Relaxed structures: Ge3Si

In Ge3Si, one Ge atom in 21 (next to 4 Ge) was replaced by As, In or Sb. All runs used one cell of 28 atoms, in which the atoms and the lattice relaxed.

As substituting for Ge (next to 4 Ge) in Ge3Si (R3m), 1 in 21, relaxed in PBEsol (GPAW):
{"group": "R3", "cell": {"a": 10.511, "c": 19.599}, "sites": [["As", "3a", 0, 0, 0.1605], ["Ge", "3a", 0, 0, 0.2895], ["Ge", "3a", 0, 0, 0.7839], ["Ge", "9b", 0.0464, 0.8086, 0.8278], ["Ge", "9b", 0.0476, 0.8092, 0.9538], ["Ge", "9b", 0.0492, 0.811, 0.4502], ["Ge", "9b", 0.1393, 0.4245, 0.7829], ["Ge", "9b", 0.1426, 0.4292, 0.2877], ["Ge", "9b", 0.145, 0.4291, 0.1615], ["Si", "3a", 0, 0, 0.6613], ["Si", "9b", 0.0485, 0.8088, 0.3275], ["Si", "9b", 0.1436, 0.4298, 0.6603]]}

In substituting for Ge (next to 4 Ge) in Ge3Si (R3m), 1 in 21, relaxed in PBEsol (GPAW):
{"group": "R3", "cell": {"a": 10.535, "c": 19.664}, "sites": [["Ge", "3a", 0, 0, 0.3592], ["Ge", "3a", 0, 0, 0.8496], ["Ge", "9b", 0.0448, 0.2361, 0.6498], ["Ge", "9b", 0.0493, 0.2384, 0.5242], ["Ge", "9b", 0.0505, 0.2478, 0.028], ["Ge", "9b", 0.1391, 0.7121, 0.3585], ["Ge", "9b", 0.144, 0.7158, 0.8549], ["Ge", "9b", 0.1445, 0.7139, 0.9807], ["In", "3a", 0, 0, 0.9801], ["Si", "3a", 0, 0, 0.4828], ["Si", "9b", 0.0496, 0.2419, 0.1495], ["Si", "9b", 0.1423, 0.7146, 0.4805]]}

Sb substituting for Ge (next to 4 Ge) in Ge3Si (R3m), 1 in 21, relaxed in PBEsol (GPAW):
{"group": "R3", "cell": {"a": 10.561, "c": 19.636}, "sites": [["Ge", "3a", 0, 0, 0.2957], ["Ge", "3a", 0, 0, 0.7837], ["Ge", "9b", 0.0437, 0.809, 0.8285], ["Ge", "9b", 0.0465, 0.8083, 0.4506], ["Ge", "9b", 0.0484, 0.8099, 0.9544], ["Ge", "9b", 0.1301, 0.4117, 0.7812], ["Ge", "9b", 0.1435, 0.4295, 0.2868], ["Ge", "9b", 0.1449, 0.4323, 0.1609], ["Sb", "3a", 0, 0, 0.1605], ["Si", "3a", 0, 0, 0.6608], ["Si", "9b", 0.0489, 0.8074, 0.3283], ["Si", "9b", 0.1426, 0.4275, 0.6592]]}
